Relaxed structures: TiCr2S6

A uniaxial stress strained TiCr2S6 along [010]. Positive strain is tensile. Indices refer to the conventional cell of the ordered crystal (C2/m). On the hexagonal axes of the simpler crystal in which Ti and Cr aren't told apart, [010] is of the type <11-20>. The atoms and the rest of the lattice relaxed, so that the only stress is the imposed one.

TiCr2S6 (C2/m), spin-polarized, relaxed in r2SCAN+rVV10:
{"group": "C2/m", "cell": {"a": 12.369, "b": 3.37, "c": 7.999, "beta": 105.55}, "sites": [["Cr", "4i", 0.1593, 0.5, 0.3278], ["S", "4i", 0.0243, 0, 0.3095], ["S", "4i", 0.1418, 0.5, 0.0271], ["S", "4i", 0.2009, 0.5, 0.6319], ["Ti", "2a", 0, 0, 0]]}

TiCr2S6 (C2/m), -1.5% uniaxial strain along [010], spin-polarized, relaxed in rVV10:
{"group": "C2/m", "cell": {"a": 12.54, "b": 3.346, "c": 8.08, "beta": 105.77}, "sites": [["Cr", "4i", 0.1586, 0.5, 0.3279], ["S", "4i", 0.024, 0, 0.3106], ["S", "4i", 0.143, 0.5, 0.0287], ["S", "4i", 0.2004, 0.5, 0.6319], ["Ti", "2a", 0, 0, 0]]}

TiCr2S6 (C2/m), -1.5% uniaxial strain along [010], spin-polarized, relaxed in r2SCAN+rVV10:
{"group": "C2/m", "cell": {"a": 12.472, "b": 3.319, "c": 8.009, "beta": 105.61}, "sites": [["Cr", "4i", 0.159, 0.5, 0.329], ["S", "4i", 0.024, 0, 0.31], ["S", "4i", 0.1418, 0.5, 0.0277], ["S", "4i", 0.2006, 0.5, 0.6323], ["Ti", "2a", 0, 0, 0]]}

TiCr2S6 (C2/m), -0.75% uniaxial strain along [010], spin-polarized, relaxed in rVV10:
{"group": "C2/m", "cell": {"a": 12.486, "b": 3.372, "c": 8.071, "beta": 105.71}, "sites": [["Cr", "4i", 0.1588, 0.5, 0.3271], ["S", "4i", 0.0242, 0, 0.3105], ["S", "4i", 0.143, 0.5, 0.0282], ["S", "4i", 0.2005, 0.5, 0.6318], ["Ti", "2a", 0, 0, 0]]}

TiCr2S6 (C2/m), -0.75% uniaxial strain along [010], spin-polarized, relaxed in r2SCAN+rVV10:
{"group": "C2/m", "cell": {"a": 12.414, "b": 3.345, "c": 8.003, "beta": 105.57}, "sites": [["Cr", "4i", 0.1592, 0.5, 0.3283], ["S", "4i", 0.0241, 0, 0.31], ["S", "4i", 0.1419, 0.5, 0.0274], ["S", "4i", 0.2006, 0.5, 0.6321], ["Ti", "2a", 0, 0, 0]]}

TiCr2S6 (C2/m), +0.75% uniaxial strain along [010], spin-polarized, relaxed in rVV10:
{"group": "C2/m", "cell": {"a": 12.4, "b": 3.423, "c": 8.058, "beta": 105.66}, "sites": [["Cr", "4i", 0.1591, 0.5, 0.3261], ["S", "4i", 0.0246, 0, 0.3103], ["S", "4i", 0.1429, 0.5, 0.0275], ["S", "4i", 0.2009, 0.5, 0.6317], ["Ti", "2a", 0, 0, 0]]}

TiCr2S6 (C2/m), +0.75% uniaxial strain along [010], spin-polarized, relaxed in r2SCAN+rVV10:
{"group": "C2/m", "cell": {"a": 12.32, "b": 3.395, "c": 7.992, "beta": 105.52}, "sites": [["Cr", "4i", 0.1596, 0.5, 0.3272], ["S", "4i", 0.0244, 0, 0.3096], ["S", "4i", 0.1418, 0.5, 0.0267], ["S", "4i", 0.201, 0.5, 0.6319], ["Ti", "2a", 0, 0, 0]]}

TiCr2S6 (C2/m), +1.5% uniaxial strain along [010], spin-polarized, relaxed in rVV10:
{"group": "C2/m", "cell": {"a": 12.357, "b": 3.448, "c": 8.051, "beta": 105.65}, "sites": [["Cr", "4i", 0.1593, 0.5, 0.3258], ["S", "4i", 0.0247, 0, 0.3102], ["S", "4i", 0.1428, 0.5, 0.0273], ["S", "4i", 0.201, 0.5, 0.6317], ["Ti", "2a", 0, 0, 0]]}

TiCr2S6 (C2/m), +1.5% uniaxial strain along [010], spin-polarized, relaxed in r2SCAN+rVV10:
{"group": "C2/m", "cell": {"a": 12.275, "b": 3.421, "c": 7.985, "beta": 105.49}, "sites": [["Cr", "4i", 0.1597, 0.5, 0.3269], ["S", "4i", 0.0246, 0, 0.3095], ["S", "4i", 0.1417, 0.5, 0.0264], ["S", "4i", 0.2011, 0.5, 0.6319], ["Ti", "2a", 0, 0, 0]]}

TiCr2S6 (C2/m), +1.5% uniaxial strain along [010], other dimensions held, spin-polarized, relaxed in rVV10:
{"group": "C2/m", "cell": {"a": 12.445, "b": 3.448, "c": 8.066, "beta": 105.68}, "sites": [["Cr", "4i", 0.1593, 0.5, 0.3257], ["S", "4i", 0.0255, 0, 0.3102], ["S", "4i", 0.1421, 0.5, 0.0272], ["S", "4i", 0.2018, 0.5, 0.6317], ["Ti", "2a", 0, 0, 0]]}

TiCr2S6 (C2/m), +1.5% uniaxial strain along [010], other dimensions held, spin-polarized, relaxed in r2SCAN+rVV10:
{"group": "C2/m", "cell": {"a": 12.368, "b": 3.421, "c": 7.999, "beta": 105.55}, "sites": [["Cr", "4i", 0.1597, 0.5, 0.327], ["S", "4i", 0.0254, 0, 0.3094], ["S", "4i", 0.1409, 0.5, 0.0262], ["S", "4i", 0.2021, 0.5, 0.6319], ["Ti", "2a", 0, 0, 0]]}
